Relaxed structures: BaNi4O8

The amount of Bi in BaNi4O8 was varied, by putting it in place of one Ni atom (site 1 of 2) in cells of 52 and 13 atoms. In each cell the atoms and the lattice relaxed.

BaNi4O8 (R-3m), spin-polarized, relaxed in LDA (SIESTA):
{"group": "R-3m", "cell": {"a": 5.594, "c": 18.385}, "sites": [["Ba", "3a", 0, 0, 0], ["Ni", "3b", 0, 0, 0.5], ["Ni", "9d", 0, 0.5, 0.5], ["O", "6c", 0, 0, 0.2189], ["O", "18h", 0.002, 0.501, 0.7808]]}

Bi substituting for Ni (site 1 of 2) in BaNi4O8 (R-3m), 6.25% Bi, spin-polarized, relaxed in r2SCAN (our DFT code):
{"group": "R-3", "cell": {"a": 11.462, "c": 18.986}, "sites": [["Ba", "3a", 0, 0, 0], ["Ba", "9e", 0, 0.5, 0], ["Bi", "3b", 0, 0, 0.5], ["Ni", "9d", 0, 0.5, 0.5], ["Ni", "18f", 0.008, 0.746, 0.5015], ["Ni", "18f", 0.0775, 0.9146, 0.1671], ["O", "6c", 0, 0, 0.2173], ["O", "18f", 0.006, 0.2477, 0.2171], ["O", "18f", 0.0074, 0.5125, 0.7848], ["O", "18f", 0.0107, 0.244, 0.7802], ["O", "18f", 0.0716, 0.1779, 0.4429], ["O", "18f", 0.0753, 0.9172, 0.885]]}

Bi substituting for Ni (site 1 of 2) in BaNi4O8 (R-3m), 6.25% Bi, spin-polarized, relaxed in PBEsol (our DFT code):
{"group": "R-3", "cell": {"a": 11.485, "c": 18.668}, "sites": [["Ba", "3a", 0, 0, 0], ["Ba", "9e", 0, 0.5, 0], ["Bi", "3b", 0, 0, 0.5], ["Ni", "9d", 0, 0.5, 0.5], ["Ni", "18f", 0.0067, 0.7455, 0.5014], ["Ni", "18f", 0.0782, 0.9152, 0.1672], ["O", "6c", 0, 0, 0.2178], ["O", "18f", 0.0025, 0.2473, 0.217], ["O", "18f", 0.0062, 0.5111, 0.7849], ["O", "18f", 0.0101, 0.244, 0.7796], ["O", "18f", 0.0737, 0.1799, 0.4423], ["O", "18f", 0.0761, 0.9168, 0.8854]]}

Bi substituting for Ni (site 1 of 2) in BaNi4O8 (R-3m), 25% Bi, spin-polarized, relaxed in r2SCAN (our DFT code):
{"group": "R-3", "cell": {"a": 5.982, "c": 19.079}, "sites": [["Ba", "3a", 0, 0, 0], ["Bi", "3b", 0, 0, 0.5], ["Ni", "9d", 0, 0.5, 0.5], ["O", "6c", 0, 0, 0.2106], ["O", "18f", 0.012, 0.535, 0.7766]]}

Bi substituting for Ni (site 1 of 2) in BaNi4O8 (R-3m), 25% Bi, spin-polarized, relaxed in PBEsol (our DFT code):
{"group": "R-3", "cell": {"a": 5.994, "c": 18.823}, "sites": [["Ba", "3b", 0, 0, 0.5], ["Bi", "3a", 0, 0, 0], ["Ni", "9e", 0, 0.5, 0], ["O", "6c", 0, 0, 0.2896], ["O", "18f", 0.0158, 0.4781, 0.2761]]}

Bi substituting for Ni (site 1 of 2) in BaNi4O8 (R-3m), 25% Bi, spin-polarized, relaxed in LDA (SIESTA):
{"group": "R-3", "cell": {"a": 5.981, "c": 18.713}, "sites": [["Ba", "3b", 0, 0, 0.5], ["Bi", "3a", 0, 0, 0], ["Ni", "9e", 0, 0.5, 0], ["O", "6c", 0, 0, 0.2883], ["O", "18f", 0.0239, 0.4849, 0.2767]]}
